Nb2MoGe2Si4 (Cm)

Nb2MoGe2Si4 was built from W2MoGe2Si4 (Cm; itself made from WSi2 by substitution) by replacing W by Nb.

Method
PBE: plane-wave DFT (GPAW), gave the structure
PET-OMAD-S: machine-learned potential, relaxed for itself

Computing times, on virtual CPUs of a shared server
Method | k-points | One run
PBE (GPAW) | 9×9×9 | 4.4 min on 8 CPUs
PET-OMAD-S | n/a | under 1 s on 1 CPU
One run is the wall time to compute the 9-atom cell from scratch, at fixed geometry with those k-points, plus any analysis of its bands, orbitals and charges, which differs between methods.

The density of states is a broadened average over interpolated bands, and can be 20% or more from the value at the Fermi level itself.

Properties
Property | Method and value
Formation energy (eV/atom) | PBE gives −0.376, PET-OMAD-S gives −0.476
Volume per atom (Å³) | PBE gives 14.99, PET-OMAD-S gives 14.55
Bulk modulus (GPa) | PET-OMAD-S gives 162
Density of states at E_F (states/eV per atom) | PBE gives 0.31

It has no band gap in PBE, and the states at the Fermi level are mainly Nb d and Mo d.

Stability
At 0 K, PET-OMAD-S finds no imaginary vibration in a supercell of 18 atoms.

Structure
The crystal is monoclinic (Cm). Its primitive cell in POSCAR format:
Nb2MoGe2Si4
1.0
0 3.2979 0
-1.2737 -1.649 -6.3254
-6.4512 -1.649 0.0753
Si Ge Mo Nb
4 2 1 2
Direct
0.9989 0.3331 0.6647
0.3296 0.661 0.9981
0.6718 0.0135 0.33
0.6708 0.3354 0.0063
0.9975 0.6636 0.3314
0.3327 0.9998 0.6656
0.3312 0.3312 0.3313
0.0017 0.0012 0.0021
0.6659 0.6611 0.6706